Relaxed structures: V4C3Si

The amount of Ta in V4C3Si was varied, by putting it in place of one V atom (6-fold site) in cells of 48 and 16 atoms. In each cell the atoms and the lattice relaxed.

V4C3Si (P63/mmc), relaxed in r2SCAN:
{"group": "P6_3/mmc", "cell": {"a": 2.925, "c": 21.757}, "sites": [["C", "2a", 0, 0, 0], ["C", "4f", "1/3", "2/3", 0.6116], ["Si", "2c", "1/3", "2/3", 0.25], ["V", "4e", 0, 0, 0.1608], ["V", "4f", "1/3", "2/3", 0.0562]]}

V4C3Si (P63/mmc), relaxed in HSE06:
{"group": "P6_3/mmc", "cell": {"a": 2.903, "c": 21.552}, "sites": [["C", "2a", 0, 0, 0], ["C", "4f", "1/3", "2/3", 0.6117], ["Si", "2c", "1/3", "2/3", 0.25], ["V", "4e", 0, 0, 0.1609], ["V", "4f", "1/3", "2/3", 0.0566]]}

Ta substituting for V (6-fold site) in V4C3Si (P63/mmc), 4.17% Ta, relaxed in r2SCAN:
{"group": "P31m", "cell": {"a": 5.094, "c": 21.775}, "sites": [["C", "1a", 0, 0, 0.1142], ["C", "1a", 0, 0, 0.3885], ["C", "2b", "1/3", "2/3", 0.1134], ["C", "2b", "1/3", "2/3", 0.3885], ["C", "3c", 0, 0.3332, 0.6108], ["C", "3c", 0, 0.339, 0.8859], ["C", "3c", 0, 0.6584, 0.0023], ["C", "3c", 0, 0.6666, 0.4997], ["Si", "1a", 0, 0, 0.748], ["Si", "2b", "1/3", "2/3", 0.7483], ["Si", "3c", 0, 0.3337, 0.2511], ["Ta", "1a", 0, 0, 0.9452], ["V", "1a", 0, 0, 0.5557], ["V", "2b", "1/3", "2/3", 0.5556], ["V", "2b", "1/3", "2/3", 0.9426], ["V", "3c", 0, 0.3332, 0.4437], ["V", "3c", 0, 0.3354, 0.0585], ["V", "3c", 0, 0.6663, 0.8368], ["V", "3c", 0, 0.6665, 0.1622], ["V", "3c", 0, 0.6666, 0.6598], ["V", "3c", 0, 0.6667, 0.3396]]}

Ta substituting for V (6-fold site) in V4C3Si (P63/mmc), 4.17% Ta, relaxed in PBEsol:
{"group": "P31m", "cell": {"a": 5.057, "c": 21.717}, "sites": [["C", "1a", 0, 0, 0.1138], ["C", "1a", 0, 0, 0.389], ["C", "2b", "1/3", "2/3", 0.1131], ["C", "2b", "1/3", "2/3", 0.389], ["C", "3c", 0, 0.3333, 0.6103], ["C", "3c", 0, 0.3396, 0.8862], ["C", "3c", 0, 0.6574, 0.0024], ["C", "3c", 0, 0.6666, 0.4997], ["Si", "1a", 0, 0, 0.7479], ["Si", "2b", "1/3", "2/3", 0.7483], ["Si", "3c", 0, 0.3336, 0.2511], ["Ta", "1a", 0, 0, 0.9452], ["V", "1a", 0, 0, 0.5555], ["V", "2b", "1/3", "2/3", 0.5555], ["V", "2b", "1/3", "2/3", 0.9427], ["V", "3c", 0, 0.3332, 0.4438], ["V", "3c", 0, 0.334, 0.0585], ["V", "3c", 0, 0.6664, 0.1619], ["V", "3c", 0, 0.6666, 0.6593], ["V", "3c", 0, 0.6667, 0.3401], ["V", "3c", 0, 0.6669, 0.8372]]}

Ta substituting for V (6-fold site) in V4C3Si (P63/mmc), 4.17% Ta, relaxed in HSE06:
{"group": "P31m", "cell": {"a": 5.057, "c": 21.581}, "sites": [["C", "1a", 0, 0, 0.1146], ["C", "1a", 0, 0, 0.3885], ["C", "2b", "1/3", "2/3", 0.1135], ["C", "2b", "1/3", "2/3", 0.3884], ["C", "3c", 0, 0.3331, 0.6109], ["C", "3c", 0, 0.3404, 0.8856], ["C", "3c", 0, 0.6572, 0.0025], ["C", "3c", 0, 0.6666, 0.4997], ["Si", "1a", 0, 0, 0.7478], ["Si", "2b", "1/3", "2/3", 0.7483], ["Si", "3c", 0, 0.3339, 0.2512], ["Ta", "1a", 0, 0, 0.9452], ["V", "1a", 0, 0, 0.556], ["V", "2b", "1/3", "2/3", 0.5558], ["V", "2b", "1/3", "2/3", 0.942], ["V", "3c", 0, 0.3331, 0.4435], ["V", "3c", 0, 0.3357, 0.0589], ["V", "3c", 0, 0.6663, 0.1623], ["V", "3c", 0, 0.6666, 0.6598], ["V", "3c", 0, 0.6668, 0.3396], ["V", "3c", 0, 0.667, 0.8367]]}

Ta substituting for V (6-fold site) in V4C3Si (P63/mmc), 12.5% Ta, relaxed in r2SCAN:
16
Lattice="2.972 0 0 -1.486 2.5739 0 0 0 21.7901" pbc="T T T"
Ta 0 1.716 1.229
C 1.486 0.858 2.573
V 0 0 3.631
Si 0 1.716 5.548
V 0 0 7.451
C 1.486 0.858 8.507
V 0 1.716 9.702
C 0 0 10.913
V 1.486 0.858 12.125
C 0 1.716 13.32
V 0 0 14.374
Si 1.486 0.858 16.284
V 0 0 18.214
C 0 1.716 19.244
V 1.486 0.858 20.444
C 0 0 21.656

Ta substituting for V (6-fold site) in V4C3Si (P63/mmc), 12.5% Ta, relaxed in PBEsol:
16
Lattice="2.9499 0 0 -1.475 2.5547 0 0 0 21.7488" pbc="T T T"
Ta 0 1.703 1.223
C 1.475 0.852 2.567
V 0 0 3.616
Si 0 1.703 5.541
V 0 0 7.454
C 1.475 0.852 8.505
V 0 1.703 9.688
C 0 0 10.894
V 1.475 0.852 12.1
C 0 1.703 13.283
V 0 0 14.332
Si 1.475 0.852 16.251
V 0 0 18.187
C 0 1.703 19.215
V 1.475 0.852 20.406
C 0 0 21.606

Ta substituting for V (6-fold site) in V4C3Si (P63/mmc), 12.5% Ta, relaxed in HSE06:
16
Lattice="2.9508 0 0 -1.4754 2.5554 0 0 0 21.6146" pbc="T T T"
Ta 0 1.704 1.229
C 1.475 0.852 2.569
V 0 0 3.609
Si 0 1.704 5.507
V 0 0 7.39
C 1.475 0.852 8.437
V 0 1.704 9.615
C 0 0 10.825
V 1.475 0.852 12.035
C 0 1.704 13.214
V 0 0 14.259
Si 1.475 0.852 16.15
V 0 0 18.064
C 0 1.704 19.083
V 1.475 0.852 20.269
C 0 0 21.47
